Relaxed structures: NbAu6Ni

In NbAu6Ni, a fraction x of the Ni atoms was replaced by Zn. Every composition used one cell of 16 atoms with 2 of these sites, and the atoms and the lattice relaxed.

NbAu6Ni (P4/mmm), spin-polarized, relaxed in PBEsol (VASP):
{"group": "P4/mmm", "cell": {"a": 4.074, "c": 7.861}, "sites": [["Au", "1c", 0.5, 0.5, 0], ["Au", "1d", 0.5, 0.5, 0.5], ["Au", "4i", 0, 0.5, 0.2567], ["Nb", "1a", 0, 0, 0], ["Ni", "1b", 0, 0, 0.5]]}

Nb2Au12ZnNi (I4/mmm), relaxed in PBEsol (VASP):
{"group": "I4/mmm", "cell": {"a": 5.699, "c": 16.304}, "sites": [["Au", "4c", 0, 0.5, 0], ["Au", "4d", 0, 0.5, 0.25], ["Au", "16m", 0.2486, 0.2486, 0.1233], ["Nb", "4e", 0, 0, 0.2501], ["Ni", "2a", 0, 0, 0], ["Zn", "2b", 0, 0, 0.5]]}

NbAu6Zn (P4/mmm), relaxed in r2SCAN (VASP):
{"group": "P4/mmm", "cell": {"a": 4.133, "c": 8.082}, "sites": [["Au", "1c", 0.5, 0.5, 0], ["Au", "1d", 0.5, 0.5, 0.5], ["Au", "4i", 0, 0.5, 0.2508], ["Nb", "1a", 0, 0, 0], ["Zn", "1b", 0, 0, 0.5]]}

NbAu6Zn (P4/mmm), relaxed in PBEsol (VASP):
{"group": "P4/mmm", "cell": {"a": 4.108, "c": 7.959}, "sites": [["Au", "1c", 0.5, 0.5, 0], ["Au", "1d", 0.5, 0.5, 0.5], ["Au", "4i", 0, 0.5, 0.2507], ["Nb", "1a", 0, 0, 0], ["Zn", "1b", 0, 0, 0.5]]}
